Crystal record: Hf3SSe2Te3 (P3m1)

The starting structure is that of HfSe2 (P-3m1), with 1/2 of the Se replaced by Te and 1/6 of the Se replaced by S in one ordered arrangement.

How was it computed?
Structure relaxed by r2SCAN+D3(BJ) in the program VASP. Also run on that structure: all-electron LDA (FLEUR). Relaxed separately: rev-vdW-DF2 (VASP).

Computing times, on virtual CPUs of a shared Intel Xeon server
Method | k-points | One run
r2SCAN+D3(BJ) (VASP) | 9×9×2 | not given
r2SCAN+D3(BJ) (GPAW) | 9×9×2 | 2.4 min on 6 CPUs
rev-vdW-DF2 (VASP) | 9×9×2 | not given
LDA (FLEUR) | 9×9×2 | not given
r2SCAN (GPAW) | 9×9×2 | 1.6 min on 6 CPUs
One run is the wall time to compute the 9-atom cell from scratch, at fixed geometry with those k-points, plus any analysis of its bands, orbitals and charges, which differs between methods.

The formation energy's elemental references include the S8 molecule. The density of states is a broadened average over interpolated bands, and can be 20% or more from the value at the Fermi level itself.

Where are the atoms?
The crystal is trigonal (P3m1). Its primitive cell in extended XYZ format, in Å:
9
Lattice="1.9123 -3.3123 0 -3.8247 0 0 0 0 -19.3616" pbc="T T T"
S -1.912 -1.104 -11.198
Se 0 -2.208 -8.136
Se -1.912 -1.104 -5.096
Te 0 -2.208 -14.315
Te -1.912 -1.104 -17.644
Te 0 -2.208 -1.893
Hf 0 0 -0.088
Hf 0 0 -12.46
Hf 0 0 -6.617

What does the calculation predict?
Property | Method and value
Formation energy (eV/atom) | r2SCAN+D3(BJ) gives −1.310, rev-vdW-DF2 gives −1.134
Density of states within 0.4 eV of E_F (states/eV per atom) | r2SCAN+D3(BJ) gives 0.20, rev-vdW-DF2 gives 0.26, LDA gives 0.26